Crystal record: TiV2Co6Ni3 (R-3m)

The starting structure is that of VCo2Ni (R-3m), with the V on one of its sites replaced by Ti.

VASP relaxed the atoms and the lattice in PBE, with PBE PAW potentials (Ti_pv, V_pv, Co, Ni_pv), a 520 eV cutoff, Gaussian smearing of 0.1 eV and 6×6×6 k-points along the computed cell's own vectors. The spins are collinear and spin–orbit coupling is left out, so no moment has an orbital part. An atom's moment is the part within a sphere round it, so the atoms' moments needn't add up to the cell's. In a test, such moments on V to Ni lay typically 0.2 to 0.4 μB from measured ordered moments. In a test, a search of spin orders like the one below ended with antiparallel spins for three in four known antiferromagnets, and with parallel ones for seven in eight ferromagnets.

Computing times, on virtual CPUs of a shared server
Method | k-points | Work | Runs | Total CPU time
PBE (VASP) | 6×6×6 | 1 cell of 12 atoms, relaxed | 6 | 7.7 h
A total includes any relaxation, mostly from another method's geometry, and further runs for band edges, spin states, other properties or references, whose cells and meshes can differ.

The PBE formation energy is against the pure elements, each relaxed by the same method, and has no fitted corrections. In a test on known compounds, such values lay typically 0.05 eV per atom from measured enthalpies, and over 0.18 in one case of ten. It doesn't show whether the crystal is stable against other compounds.

The crystal is trigonal (R-3m). Its 12-atom cell in POSCAR format:
TiV2Co6Ni3
1.0
2.519 4.363 0
-2.519 4.363 0
0 -2.9087 6.1293
Ti V Co Ni
1 2 6 3
Direct
0 0 0
0.7846 0.7846 0.3538
0.2154 0.2154 0.6462
0.2307 0.7165 0.6638
0.7165 0.7165 0.6638
0.7165 0.2307 0.6638
0.7693 0.2835 0.3362
0.2835 0.2835 0.3362
0.2835 0.7693 0.3362
0.5 0.5 0
0.5 0 0
0 0.5 0

Spin moments in μB, in the same order of atoms:
PBE: −0.24 −0.54 −0.54 0.73 0.73 0.73 0.73 0.73 0.73 0.24 0.24 0.24

Net spin moment of the 12-atom cell: PBE gives 3.52 μB
Formation energy: PBE gives −0.250 eV/atom
Volume: PBE gives 11.23 Å³ per atom

In PBE the state given has antiparallel spins that don't cancel, and no gap or one of under 0.1 eV. Its spins started with sizes of 2.5 μB on V, 2.5 μB on Co and 1.5 μB on Ni. The crystal was first relaxed from a start with parallel spins, and two other patterns of signs were then tried at that geometry. The first state is the one given. The nearest other had antiparallel spins that cancel, and lay 1 meV per atom of Co or V above it. So small a difference leaves the true order open. The relaxation kept the symmetry of the atoms and their starting spins. Any distortions of under 0.02 Å were then averaged out.